Tetragonal BaCa3H4N4 from first principles

BaCa3H4N4 was derived from SrHN (I4mm) by replacing Sr by Ba, then replacing 75% of the Ba by Ca in an ordered pattern.

How was it computed?
The geometry is from r2SCAN (our DFT code, 500 eV cutoff) under symmetry constraints. Single-point runs followed with the hybrid HSE06 (Quantum ESPRESSO).

Computing times, on virtual CPUs of a shared AMD EPYC server
Method | k-points | One run
r2SCAN (our DFT code) | 4×4×4 | 22 s on 1 CPU
TPSS (VASP) | 4×4×4 | not given
TASK (VASP) | 4×4×4 | not given
HSE06 (Quantum ESPRESSO) | 3×3×3 | not given
PBE0 (our DFT code) | 3×3×3 | 39 s on 1 CPU
One run is the wall time to compute the 12-atom cell from scratch, at fixed geometry with those k-points, plus any analysis of its bands, orbitals and charges, which differs between methods.

A machine-learned potential finds that this structure, once disturbed, distorts and gains at least 46 meV per atom.

Where are the atoms?
The crystal is tetragonal (I4mm). Its primitive cell in fractional coordinates:
a, b, c = 5.175, 5.175, 6.963 Å; α, β, γ = 68.18°, 111.82°, 90°
H 0.6883 0.3117 0.3765
H 0.969 0.531 0.9379
H 0.2238 0.7762 0.4477
H 0.469 0.031 0.9379
N 0.7744 0.2256 0.5488
N 0.056 0.444 0.112
N 0.311 0.689 0.6221
N 0.556 0.944 0.112
Ba 0.99 0.01 0.9801
Ca 0.2472 0.2528 0.4945
Ca 0.5064 0.4936 0.0128
Ca 0.7472 0.7528 0.4945

What does the calculation predict?
Property | Method and value
Band gap (eV) | r2SCAN gives 2.25, HSE06 gives 2.88
Formation energy (eV/atom) | r2SCAN gives −0.792
Volume per atom (Å³) | r2SCAN gives 13.22
Harmonic-mean electron mass (m_e) | r2SCAN gives 0.345

In r2SCAN the gap is direct in this ordered cell; the valence edge is mainly N p; the conduction edge is mainly Ca s and N s. Local-orbital PBEsol+D3 in the program SIESTA disagrees on the formation energy, giving −1.019 eV/atom. PBE0 typically makes a semiconductor's gap 0.5 eV too wide. The hybrid PBE0 in our DFT code disagrees on the band gap, giving 3.66 eV.

What is known of its stability?
At 0 K, r2SCAN finds it unstable, with imaginary vibration at the zone centre (down to 302i cm⁻¹).